Computed properties of Sn3WTe2S2Se4 (Pm)

Sn3WTe2S2Se4 was modelled from WSSe (Pnnm; itself made from WSe2 by substitution) by replacing 75% of the W by Mo in an ordered pattern, then making a 2 + 2 superlattice of S and Te (001) planes (on the ordered crystal's own axes), then replacing Mo by Sn.

Structure relaxed by r2SCAN+rVV10 in the program VASP. Relaxed separately: rev-vdW-DF2 (VASP).

Computing times, on virtual CPUs of a shared Intel Xeon server
Method | k-points | One run
r2SCAN+rVV10 (VASP) | 10×6×3 | 2.9 min on 16 CPUs
rev-vdW-DF2 (VASP) | 10×6×3 | 3.3 min on 8 CPUs
N12-SX (VASP) | 5×3×2 | 17 min on 16 CPUs
HSE06 (VASP) | 5×3×2 | 17 min on 16 CPUs
One run is the wall time to compute the 12-atom cell from scratch, at fixed geometry with those k-points, plus any analysis of its bands, orbitals and charges, which differs between methods.

An atom moved by 1.2 Å as the cell relaxed, so its bonds may not be those that it was built with. The cell's proportions changed by 31% as it relaxed. The formation energy's elemental references include the S8 molecule. The density of states is a broadened average over interpolated bands, and can be 20% or more from the value at the Fermi level itself.

The crystal is monoclinic (Pm). Its primitive cell in POSCAR format:
Sn3WTe2S2Se4
1.0
3.6455 0 0
0 6.6854 -0.4693
0 -1.0848 12.9958
Te S Se Sn W
2 2 4 3 1
Direct
0.5 0.5455 0.5998
0 0.1996 0.8908
0 0.953 0.1381
0.5 0.1781 0.3648
0.5 0.6228 0.87
0 0.6902 0.3754
0 0.1204 0.6273
0.5 0.4472 0.1297
0 0.8103 0.754
0.5 0.8214 0.2497
0 0.3135 0.2544
0.5 0.2978 0.7459

Method | Formation energy (eV/atom) | Volume per atom (Å³) | Density of states within 0.4 eV of E_F (states/eV per atom)
r2SCAN+rVV10 | −0.273 | 26.24 | 0.26
rev-vdW-DF2 | −0.227 | 25.97 | 0.34

It has no band gap in r2SCAN+rVV10, and the states at the Fermi level are mainly W d and Te p.